Crystal record: Ge2Sc4Se3Te5 (R3m)

This crystal was built from Ge2Sb4Se3Te5 (R3m; itself made from GeSb2Te4 by substitution) by replacing Sb by Sc.

How was it computed?
The geometry is from rev-vdW-DF2 (VASP, 500 eV cutoff) under symmetry constraints.

Computing times, on virtual CPUs of a shared server
Method | k-points | One run
rev-vdW-DF2 (VASP) | 8×8×8 | 7.5 min on 16 CPUs
One run is the wall time to compute the 14-atom cell from scratch, at fixed geometry with those k-points, plus any analysis of its bands, orbitals and charges, which differs between methods.

The cell's proportions changed by 30% as it relaxed. A machine-learned potential finds that this structure, once disturbed, distorts and gains at least 294 meV per atom. The density of states is a broadened average over interpolated bands, and can be 20% or more from the value at the Fermi level itself.

Where are the atoms?
data_Ge2Sc4Se3Te5
_symmetry_space_group_name_H-M 'R3m'
_symmetry_Int_Tables_number 160
_cell_length_a 3.832
_cell_length_b 3.832
_cell_length_c 92.924
_cell_angle_alpha 90
_cell_angle_beta 90
_cell_angle_gamma 120
loop_
_atom_site_label
_atom_site_fract_x
_atom_site_fract_y
_atom_site_fract_z
Ge1 0 0 0.9996
Ge2 0 0 0.5001
Se1 0 0 0.6505
Se2 0 0 0.2849
Se3 0 0 0.3488
Sc1 0 0 0.9375
Sc2 0 0 0.5713
Sc3 0 0 0.4294
Sc4 0 0 0.0643
Te1 0 0 0.7811
Te2 0 0 0.7128
Te3 0 0 0.8524
Te4 0 0 0.2196
Te5 0 0 0.1477

What does the calculation predict?
Property | rev-vdW-DF2
Formation energy (eV/atom) | −0.386
Volume per atom (Å³) | 28.14
Density of states within 0.4 eV of E_F (states/eV per atom) | 0.79

It has no band gap in rev-vdW-DF2, and the states at the Fermi level are mainly Sc d and Te p.